Crystal record: IrIn2 (C2/m)

The starting structure is a calculated one from the Alexandria database (agm003199059).

Method
Our DFT code relaxed the cell in r2SCAN, with our DFT code's soft PAW datasets, plane waves to 500 eV, Gaussian smearing of 0.1 eV. A copy was also relaxed with the hybrid HSE06 (our DFT code), PBEsol (our DFT code) and the machine-learned potential MACE-MPA-0.

Computing times, on virtual CPUs of a shared Intel Xeon server
Method | k-points | One run
r2SCAN (our DFT code) | 11×11×6 | 3.2 min on 2 CPUs
PBEsol (our DFT code) | 11×11×6 | 4.4 min on 1 CPU
r2SCAN+SOC (our DFT code) | 11×11×6 | 5.6 min on 4 CPUs
HISS (our DFT code) | 9×9×5 | 9 min on 6 CPUs
HSE06 (our DFT code) | 9×9×5 | 3.4 min on 6 CPUs
MACE-MPA-0 | n/a | under 1 s on 1 CPU
One run is the wall time to compute the 6-atom cell from scratch, at fixed geometry with those k-points, plus any analysis of its bands, orbitals and charges, which differs between methods.

HSE06 tends to make a metal's bands too wide and its moments too large, so a GGA is often nearer to measurement. The density of states is a broadened average over interpolated bands, and can be 20% or more from the value at the Fermi level itself.

Structure
Monoclinic, C2/m (No. 12), with a = 9.597 Å, b = 3.829 Å, c = 7.392 Å, β = 116.7°
In 4i (0.168, 0, 0.573), 4i (0.404, 0, 0.127)
Ir 4i (0.137, 0, 0.176)

Properties
Property | r2SCAN | HSE06 | PBEsol | MACE-MPA-0
Formation energy (eV/atom) | −0.208 | −0.225 | −0.113 | −0.122
Volume per atom (Å³) | 20.23 | 19.94 | 19.79 | 20.77
Bulk modulus (GPa) | n/a | n/a | 110 | 91
Density of states at E_F (states/eV per atom) | 0.42 | 0.32 | 0.43 | n/a
Shear modulus (GPa) | n/a | n/a | 37 | 29
Debye temperature from elasticity (K) | n/a | n/a | 219 | 195
Highest phonon at Γ (cm⁻¹) | 187 | 186 | 189 | 168

It has no band gap in r2SCAN. It has none in HISS or HSE06 either. Local-orbital vdW-DF2 in the program SIESTA disagrees on the volume per atom, giving 23.98 Å³. GAM in the program VASP has no result, as it relaxes the parent to another structure.

Stability
At 0 K, r2SCAN finds no imaginary vibration at the zone centre.